Computed properties of Ir5Cu2 (Immm)

Ir5Cu2 was derived from Co5Cu2 (Immm; itself made from Co by substitution) by replacing Co by Rh, then replacing Rh by Ir.

We optimised the atoms and lattice with plane-wave r2SCAN in our DFT code, keeping the symmetry. We then ran the hybrid HSE06 (our DFT code) and the hybrid HSE12 (our DFT code) on the result. For comparison we relaxed it with the machine-learned potential PET-OMAD-S.

Computing times, on virtual CPUs of a shared AMD EPYC server
Method | k-points | One run
r2SCAN (our DFT code) | 13×13×13 | 2 min on 2 CPUs
r2SCAN (VASP) | 13×13×13 | not given
MS-B86bl (VASP) | 13×13×13 | not given
r2SCAN+D3(BJ) (our DFT code) | 13×13×13 | 76 s on 2 CPUs
HSE06 (our DFT code) | 11×11×11 | 58 s on 16 CPUs
HSE12 (our DFT code) | 11×11×11 | 72 s on 16 CPUs
PET-OMAD-S | n/a | under 1 s on 1 CPU
One run is the wall time to compute the 7-atom cell from scratch, at fixed geometry with those k-points, plus any analysis of its bands, orbitals and charges, which differs between methods.

HSE06 tends to make a metal's bands too wide and its moments too large, so a GGA is often nearer to measurement. HSE12 tends to make a metal's bands too wide and its moments too large, so a GGA is often nearer to measurement. HSE12 is a refit of the screened hybrid HSE06, with more exact exchange. The density of states is a broadened average over interpolated bands, and can be 20% or more from the value at the Fermi level itself.

The crystal is orthorhombic (Immm). Its primitive cell in fractional coordinates:
a, b, c = 2.712, 3.765, 9.573 Å; α, β, γ = 101.34°, 98.14°, 90°
Ir 0.9271 0.9271 0.8542
Ir 0.7846 0.7846 0.5692
Ir 0.2154 0.2154 0.4308
Ir 0.0729 0.0729 0.1458
Ir 0.5 0.5 0
Cu 0.357 0.357 0.714
Cu 0.643 0.643 0.286

Property | Method and value
Formation energy (eV/atom) | r2SCAN gives 0.090, PET-OMAD-S gives 0.075
Volume per atom (Å³) | r2SCAN gives 13.55, PET-OMAD-S gives 13.38
Bulk modulus (GPa) | PET-OMAD-S gives 294
Density of states within 0.4 eV of E_F (states/eV per atom) | r2SCAN gives 0.91, HSE06 gives 0.70, HSE12 gives 0.62

It has no band gap in r2SCAN, and the states at the Fermi level are mainly Ir d. It has none in HSE06 or HSE12 either.

At 0 K, PET-OMAD-S finds no imaginary vibration in a supercell of 56 atoms. In r2SCAN it is unstable against its elements.